Relaxed structures: CaNi2GeSi

Superlattices of CaNi2GeSi and CaPd2GeSi were built with (110) interfaces. Each has n planes of Ni and then n of Pd, and n was varied. Indices refer to the conventional cell of the ordered crystal (P4/nmm). Each stands free: its atoms and lattice relaxed, so the two kinds of layer share one in-plane lattice. The two pure crystals are given unstrained, in the same structure.

CaNi2GeSi (P4/nmm), relaxed in r2SCAN:
{"group": "P4/nmm", "origin": 2, "cell": {"a": 4.023, "c": 9.586}, "sites": [["Ca", "2c", 0.25, 0.25, 0.7534], ["Ge", "2b", 0.25, 0.75, 0.5], ["Ni", "2a", 0.25, 0.75, 0], ["Ni", "2c", 0.25, 0.25, 0.3627], ["Si", "2c", 0.25, 0.25, 0.12]]}

CaNi2GeSi (P4/nmm), relaxed in PBEsol:
{"group": "P4/nmm", "origin": 2, "cell": {"a": 4.0, "c": 9.547}, "sites": [["Ca", "2c", 0.25, 0.25, 0.7537], ["Ge", "2b", 0.25, 0.75, 0.5], ["Ni", "2a", 0.25, 0.75, 0], ["Ni", "2c", 0.25, 0.25, 0.362], ["Si", "2c", 0.25, 0.25, 0.1207]]}

CaNi2GeSi (P4/nmm), relaxed in HISS:
{"group": "P4/nmm", "origin": 2, "cell": {"a": 4.006, "c": 9.561}, "sites": [["Ca", "2c", 0.25, 0.25, 0.7528], ["Ge", "2b", 0.25, 0.75, 0.5], ["Ni", "2a", 0.25, 0.75, 0], ["Ni", "2c", 0.25, 0.25, 0.3606], ["Si", "2c", 0.25, 0.25, 0.1147]]}

CaNi2GeSi (P4/nmm), relaxed in HSE06:
{"group": "P4/nmm", "origin": 2, "cell": {"a": 4.02, "c": 9.607}, "sites": [["Ca", "2c", 0.25, 0.25, 0.7533], ["Ge", "2b", 0.25, 0.75, 0.5], ["Ni", "2a", 0.25, 0.75, 0], ["Ni", "2c", 0.25, 0.25, 0.3611], ["Si", "2c", 0.25, 0.25, 0.1167]]}

CaNiPdGeSi (P4/nmm), 1 + 1 superlattice, relaxed in PBEsol:
{"group": "P4/nmm", "origin": 2, "cell": {"a": 4.092, "c": 9.725}, "sites": [["Ca", "2c", 0.25, 0.25, 0.2575], ["Ge", "2b", 0.25, 0.75, 0.5], ["Ni", "2c", 0.25, 0.25, 0.6283], ["Pd", "2a", 0.25, 0.75, 0], ["Si", "2c", 0.25, 0.25, 0.8602]]}

CaNiPdGeSi (P4/nmm), 1 + 1 superlattice, relaxed in HISS:
{"group": "P4/nmm", "origin": 2, "cell": {"a": 4.12, "c": 9.69}, "sites": [["Ca", "2c", 0.25, 0.25, 0.2576], ["Ge", "2b", 0.25, 0.75, 0.5], ["Ni", "2c", 0.25, 0.25, 0.6267], ["Pd", "2a", 0.25, 0.75, 0], ["Si", "2c", 0.25, 0.25, 0.8634]]}

CaNiPdGeSi (P4/nmm), 1 + 1 superlattice, relaxed in HSE06:
{"group": "P4/nmm", "origin": 2, "cell": {"a": 4.133, "c": 9.727}, "sites": [["Ca", "2c", 0.25, 0.25, 0.2568], ["Ge", "2b", 0.25, 0.75, 0.5], ["Ni", "2c", 0.25, 0.25, 0.6274], ["Pd", "2a", 0.25, 0.75, 0], ["Si", "2c", 0.25, 0.25, 0.8634]]}

CaNiPdGeSi (Pma2), 2 + 2 superlattice, relaxed in PBEsol:
{"group": "Pma2", "cell": {"a": 5.816, "b": 9.698, "c": 5.853}, "sites": [["Ca", "2c", 0.25, 0.2445, 0.7504], ["Ca", "2c", 0.25, 0.7481, 0.2484], ["Ge", "2b", 0, 0.5, 0.519], ["Ge", "2b", 0, 0.5, 0.9783], ["Ni", "2a", 0, 0, 0.5054], ["Ni", "2c", 0.25, 0.6389, 0.749], ["Pd", "2a", 0, 0, 0.9986], ["Pd", "2c", 0.25, 0.3624, 0.248], ["Si", "2c", 0.25, 0.1156, 0.2743], ["Si", "2c", 0.25, 0.8734, 0.7286]]}

CaNiPdGeSi (Pma2), 2 + 2 superlattice, relaxed in HISS:
{"group": "Pma2", "cell": {"a": 5.847, "b": 9.498, "c": 6.021}, "sites": [["Ca", "2c", 0.25, 0.2414, 0.7503], ["Ca", "2c", 0.25, 0.745, 0.2493], ["Ge", "2b", 0, 0.5, 0.5323], ["Ge", "2b", 0, 0.5, 0.9673], ["Ni", "2a", 0, 0, 0.4996], ["Ni", "2c", 0.25, 0.6443, 0.7495], ["Pd", "2a", 0, 0, 0.0017], ["Pd", "2c", 0.25, 0.3719, 0.2495], ["Si", "2c", 0.25, 0.1108, 0.2753], ["Si", "2c", 0.25, 0.8845, 0.7252]]}

CaNiPdGeSi (Pma2), 2 + 2 superlattice, relaxed in HSE06:
{"group": "Pma2", "cell": {"a": 5.864, "b": 9.567, "c": 6.007}, "sites": [["Ca", "2c", 0.25, 0.2421, 0.7501], ["Ca", "2c", 0.25, 0.7463, 0.2492], ["Ge", "2b", 0, 0.5, 0.5277], ["Ge", "2b", 0, 0.5, 0.971], ["Ni", "2a", 0, 0, 0.5013], ["Ni", "2c", 0.25, 0.6426, 0.7494], ["Pd", "2a", 0, 0, 0.0011], ["Pd", "2c", 0.25, 0.3684, 0.2488], ["Si", "2c", 0.25, 0.1117, 0.2753], ["Si", "2c", 0.25, 0.882, 0.7261]]}

CaPd2GeSi (P4/nmm), relaxed in r2SCAN:
{"group": "P4/nmm", "origin": 2, "cell": {"a": 4.206, "c": 10.231}, "sites": [["Ca", "2c", 0.25, 0.25, 0.7504], ["Ge", "2b", 0.25, 0.75, 0.5], ["Pd", "2a", 0.25, 0.75, 0], ["Pd", "2c", 0.25, 0.25, 0.3556], ["Si", "2c", 0.25, 0.25, 0.1223]]}

CaPd2GeSi (P4/nmm), relaxed in PBEsol:
{"group": "P4/nmm", "origin": 2, "cell": {"a": 4.174, "c": 10.194}, "sites": [["Ca", "2c", 0.25, 0.25, 0.7511], ["Ge", "2b", 0.25, 0.75, 0.5], ["Pd", "2a", 0.25, 0.75, 0], ["Pd", "2c", 0.25, 0.25, 0.356], ["Si", "2c", 0.25, 0.25, 0.1233]]}

CaPd2GeSi (P4/nmm), relaxed in HISS:
{"group": "P4/nmm", "origin": 2, "cell": {"a": 4.193, "c": 10.261}, "sites": [["Ca", "2c", 0.25, 0.25, 0.7505], ["Ge", "2b", 0.25, 0.75, 0.5], ["Pd", "2a", 0.25, 0.75, 0], ["Pd", "2c", 0.25, 0.25, 0.3521], ["Si", "2c", 0.25, 0.25, 0.1191]]}

CaPd2GeSi (P4/nmm), relaxed in HSE06:
{"group": "P4/nmm", "origin": 2, "cell": {"a": 4.203, "c": 10.262}, "sites": [["Ca", "2c", 0.25, 0.25, 0.7508], ["Ge", "2b", 0.25, 0.75, 0.5], ["Pd", "2a", 0.25, 0.75, 0], ["Pd", "2c", 0.25, 0.25, 0.3531], ["Si", "2c", 0.25, 0.25, 0.12]]}
